Relaxed structures: Ba2CuTeO6

One point defect at a time was put into Ba2CuTeO6: Te vacancy (site 1 of 2); Ba vacancy (12-fold site). The perfect cell has 40 atoms. Its lattice was held, and the atoms relaxed.

Ba2CuTeO6 (C2/m), spin-polarized, relaxed in r2SCAN:
{"group": "C2/m", "cell": {"a": 10.273, "b": 5.729, "c": 10.152, "beta": 107.93}, "sites": [["Ba", "4i", 0.1288, 0, 0.3778], ["Ba", "4i", 0.2152, 0.5, 0.1466], ["Cu", "4i", 0.0942, 0.5, 0.7845], ["O", "4i", 0.1368, 0.5, 0.4062], ["O", "4i", 0.1792, 0, 0.131], ["O", "8j", 0.0583, 0.2414, 0.8949], ["O", "8j", 0.1025, 0.2718, 0.6329], ["Te", "2a", 0, 0, 0], ["Te", "2d", 0, 0.5, 0.5]]}

Ba2CuTeO6 (C2/m), spin-polarized, relaxed in PBEsol:
{"group": "C2/m", "cell": {"a": 10.189, "b": 5.701, "c": 10.135, "beta": 108.03}, "sites": [["Ba", "4i", 0.1284, 0, 0.379], ["Ba", "4i", 0.2134, 0.5, 0.146], ["Cu", "4i", 0.0977, 0.5, 0.7849], ["O", "4i", 0.1382, 0.5, 0.4052], ["O", "4i", 0.1794, 0, 0.1377], ["O", "8j", 0.0647, 0.2439, 0.8981], ["O", "8j", 0.1043, 0.2688, 0.6334], ["Te", "2a", 0, 0, 0], ["Te", "2d", 0, 0.5, 0.5]]}

A neutral Te vacancy (site 1 of 2) in Ba2CuTeO6 (C2/m), 40-atom cell, spin-polarized, relaxed in r2SCAN:
{"group": "C2/m", "cell": {"a": 10.273, "b": 5.729, "c": 19.733, "beta": 101.76}, "sites": [["Ba", "4i", 0.0437, 0.5, 0.6993], ["Ba", "4i", 0.065, 0, 0.1699], ["Ba", "4i", 0.1434, 0, 0.4243], ["Ba", "4i", 0.1455, 0.5, 0.945], ["Cu", "4i", 0.1965, 0, 0.6037], ["Cu", "4i", 0.2094, 0.5, 0.1167], ["O", "4i", 0.0406, 0, 0.702], ["O", "4i", 0.0952, 0.5, 0.4261], ["O", "4i", 0.0989, 0.5, 0.1953], ["O", "4i", 0.1661, 0, 0.9349], ["O", "8j", 0.1156, 0.2775, 0.0658], ["O", "8j", 0.1215, 0.257, 0.544], ["O", "8j", 0.1901, 0.2284, 0.8132], ["O", "8j", 0.2328, 0.2742, 0.3178], ["Te", "2d", 0, 0.5, 0.5], ["Te", "4i", 0.2229, 0, 0.7454]]}

A neutral Te vacancy (site 1 of 2) in Ba2CuTeO6 (C2/m), 40-atom cell, spin-polarized, relaxed in PBEsol:
{"group": "C2/m", "cell": {"a": 10.189, "b": 5.701, "c": 19.668, "beta": 101.48}, "sites": [["Ba", "4i", 0.0373, 0.5, 0.7034], ["Ba", "4i", 0.0661, 0, 0.165], ["Ba", "4i", 0.1451, 0, 0.4218], ["Ba", "4i", 0.1459, 0.5, 0.9471], ["Cu", "4i", 0.1885, 0, 0.6028], ["Cu", "4i", 0.213, 0.5, 0.1158], ["O", "4i", 0.0286, 0, 0.704], ["O", "4i", 0.0882, 0.5, 0.4229], ["O", "4i", 0.1038, 0.5, 0.1986], ["O", "4i", 0.1604, 0, 0.9369], ["O", "8j", 0.1167, 0.2763, 0.0647], ["O", "8j", 0.1276, 0.2514, 0.5399], ["O", "8j", 0.1845, 0.2339, 0.8131], ["O", "8j", 0.2464, 0.2758, 0.3222], ["Te", "2d", 0, 0.5, 0.5], ["Te", "4i", 0.2141, 0, 0.7457]]}

A neutral Ba vacancy (12-fold site) in Ba2CuTeO6 (C2/m), 40-atom cell, spin-polarized, relaxed in r2SCAN:
39
Lattice="0 -5.729 0 -5.1364 2.8645 -0.0119 1.158 -2.8645 -19.3161" pbc="T T T"
Te 0.94 -2.865 -19.271
O -0.125 -7.108 -18.417
O -0.125 -4.35 -18.417
O -2.8 -5.729 -18.061
Ba -2.338 -2.865 -17.68
Cu -0.472 -5.729 -17.183
O -0.75 -6.975 -15.806
O -0.75 -4.483 -15.806
O -3.473 -2.865 -15.351
Te 0.003 -5.729 -14.531
Ba -1.823 -2.865 -13.382
O -1.605 -5.729 -13.321
O 0.534 -7.023 -13.166
O 0.534 -4.435 -13.166
Cu -0.239 -5.729 -11.842
Ba -3.623 0 -11.1
O -3.427 -2.865 -10.947
O -1.047 -4.248 -10.747
O -1.047 -1.481 -10.747
Te -1.956 -2.865 -9.702
O -2.848 -4.249 -8.655
O -2.848 -1.48 -8.655
O -0.499 -2.865 -8.463
Ba -0.224 -5.729 -8.25
Cu -3.634 0 -7.595
O -4.237 -1.302 -6.158
O -4.237 1.302 -6.158
Ba -1.904 -2.865 -6.048
O -1.929 0 -5.71
Te -3.645 0 -4.833
O -0.228 -2.865 -3.97
Ba -0.258 -5.729 -3.551
O -3.052 -4.427 -3.528
O -3.052 -1.302 -3.528
Cu -3.662 0 -2.043
Ba -1.964 -2.865 -1.384
O -1.711 0 -1.182
O -4.522 -1.497 -1.097
O -4.522 1.497 -1.097

A neutral Ba vacancy (12-fold site) in Ba2CuTeO6 (C2/m), 40-atom cell, spin-polarized, relaxed in PBEsol:
39
Lattice="0 -5.7007 0 -5.0946 2.8503 -0.0019 1.1862 -2.8503 -19.2741" pbc="T T T"
Te 0.952 -2.85 -19.236
O -0.137 -7.071 -18.406
O -0.137 -4.33 -18.406
O -2.729 -5.701 -18.024
Ba -2.268 -2.85 -17.564
Cu -0.443 -5.701 -17.156
O -0.703 -6.952 -15.792
O -0.703 -4.45 -15.792
O -3.382 -2.85 -15.286
Te 0.033 -5.701 -14.487
O -1.581 -5.701 -13.287
Ba -1.777 -2.85 -13.305
O 0.572 -7.012 -13.13
O 0.572 -4.389 -13.13
Cu -0.189 -5.701 -11.798
Ba -3.548 0 -11.083
O -3.361 -2.85 -10.937
O -0.978 -4.239 -10.684
O -0.978 -1.461 -10.684
Te -1.908 -2.85 -9.657
O -2.824 -4.24 -8.603
O -2.824 -1.461 -8.603
O -0.465 -2.85 -8.374
Ba -0.212 -5.701 -8.245
Cu -3.614 0 -7.564
O -4.211 -1.309 -6.138
O -4.211 1.309 -6.138
Ba -1.88 -2.85 -6.035
O -1.89 0 -5.712
Te -3.603 0 -4.811
O -0.228 -2.85 -3.943
Ba -0.249 -5.701 -3.542
O -2.994 -4.385 -3.518
O -2.994 -1.316 -3.518
Cu -3.608 0 -2.018
Ba -1.947 -2.85 -1.399
O -1.736 0 -1.229
O -4.527 -1.486 -1.15
O -4.527 1.486 -1.15
